Relaxed structures: LiSO3F

In LiSO3F, every S atom was replaced by Se or Te. Each began in the structure of LiSO3F, and the atoms and the lattice relaxed within its symmetry.

LiSeO3F (C2/m), relaxed in rVV10:
{"group": "C2/m", "cell": {"a": 9.032, "b": 7.7, "c": 4.77, "beta": 93.72}, "sites": [["F", "4i", 0.2079, 0.5, 0.3266], ["Li", "4g", 0, 0.1932, 0], ["O", "4i", 0.1126, 0, 0.2025], ["O", "8j", 0.1225, 0.3169, 0.7556], ["Se", "4i", 0.2077, 0.5, 0.7013]]}

LiSeO3F (C2/m), relaxed in HSE06+D3(BJ):
{"group": "C2/m", "cell": {"a": 8.882, "b": 7.689, "c": 4.797, "beta": 92.3}, "sites": [["F", "4i", 0.2155, 0.5, 0.3528], ["Li", "4g", 0, 0.1893, 0], ["O", "4i", 0.1164, 0, 0.1929], ["O", "8j", 0.1217, 0.3225, 0.7646], ["Se", "4i", 0.2079, 0.5, 0.7084]]}

LiTeO3F (C2/m), relaxed in rVV10:
{"group": "C2/m", "cell": {"a": 9.775, "b": 7.891, "c": 4.513, "beta": 92.42}, "sites": [["F", "4i", 0.2001, 0.5, 0.2752], ["Li", "4g", 0, 0.1835, 0], ["O", "4i", 0.1037, 0, 0.218], ["O", "8j", 0.1217, 0.2988, 0.7467], ["Te", "4i", 0.2104, 0.5, 0.7101]]}

LiTeO3F (C2/m), relaxed in HSE06+D3(BJ):
{"group": "C2/m", "cell": {"a": 9.647, "b": 7.845, "c": 4.458, "beta": 91.56}, "sites": [["F", "4i", 0.205, 0.5, 0.2856], ["Li", "4g", 0, 0.1806, 0], ["O", "4i", 0.1064, 0, 0.2148], ["O", "8j", 0.1222, 0.3043, 0.7552], ["Te", "4i", 0.211, 0.5, 0.7092]]}

LiSeO3F (C2/m), held on the lattice of LiSO3F, relaxed in r2SCAN+D3(BJ):
{"group": "C2/m", "cell": {"a": 8.444, "b": 7.474, "c": 4.683, "beta": 92.3}, "sites": [["F", "4i", 0.2101, 0.5, 0.3093], ["Li", "4g", 0, 0.1913, 0], ["O", "4i", 0.1026, 0, 0.2278], ["O", "8j", 0.1218, 0.3162, 0.7407], ["Se", "4i", 0.2111, 0.5, 0.6786]]}

LiSeO3F (C2/m), held on the lattice of LiSO3F, relaxed in rVV10:
{"group": "C2/m", "cell": {"a": 8.485, "b": 7.542, "c": 4.749, "beta": 92.07}, "sites": [["F", "4i", 0.2109, 0.5, 0.3018], ["Li", "4g", 0, 0.1928, 0], ["O", "4i", 0.0989, 0, 0.2286], ["O", "8j", 0.1213, 0.3135, 0.7373], ["Se", "4i", 0.2117, 0.5, 0.6778]]}

LiSeO3F (C2/m), held on the lattice of LiSO3F, relaxed in HSE06+D3(BJ):
{"group": "C2/m", "cell": {"a": 8.405, "b": 7.482, "c": 4.799, "beta": 91.64}, "sites": [["F", "4i", 0.2147, 0.5, 0.3311], ["Li", "4g", 0, 0.1896, 0], ["O", "4i", 0.105, 0, 0.2174], ["O", "8j", 0.1198, 0.318, 0.7474], ["Se", "4i", 0.2101, 0.5, 0.6866]]}
